W2Mo2CO3 (P3m1)

This crystal was modelled from W2Mo2CN3 (P3m1; itself made from MoN by substitution) by replacing N by O.

The geometry is from PBEsol (VASP, 520 eV cutoff) under symmetry constraints. Values from the machine-learned potential PET-MAD-S 1.6 follow a separate relaxation.

Computing times, on virtual CPUs of a shared server
Method | k-points | One run
PBEsol (VASP) | 15×15×3 | 3.5 min on 1 CPU
r2SCAN (VASP) | 15×15×3 | 3.1 min on 4 CPUs
PET-MAD-S 1.6 | n/a | under 1 s on 1 CPU
One run is the wall time to compute the 8-atom cell from scratch, at fixed geometry with those k-points, plus any analysis of its bands, orbitals and charges, which differs between methods.

An atom moved by 1.1 Å as the cell relaxed, so its bonds may not be those that it was built with. The cell's proportions changed by 30% as it relaxed. A machine-learned potential finds that this structure, once disturbed, distorts and gains at least 95 meV per atom. The density of states is a broadened average over interpolated bands, and can be 20% or more from the value at the Fermi level itself. The formation energy's elemental references include diamond-cubic C.

Method | Formation energy (eV/atom) | Volume per atom (Å³) | Density of states at E_F (states/eV per atom)
PBEsol | −0.677 | 12.24 | 0.36
PET-MAD-S 1.6 | n/a | 13.08 | n/a

It has no band gap in PBEsol, and the states at the Fermi level are mainly Mo d and W d.

At 0 K, PET-MAD-S 1.6 finds it unstable, with imaginary vibration at the zone centre (down to 108i cm⁻¹).

The crystal is trigonal (P3m1). Its primitive cell in fractional coordinates:
a, b, c = 2.796, 2.796, 14.46 Å; α, β, γ = 90°, 90°, 120°
C 0 0 0.1123
O 0.6667 0.3333 0.6292
O 0 0 0.2978
O 0.6667 0.3333 0.8934
Mo 0.3333 0.6667 0.799
Mo 0.3333 0.6667 0.0182
W 0.3333 0.6667 0.2113
W 0.3333 0.6667 0.5388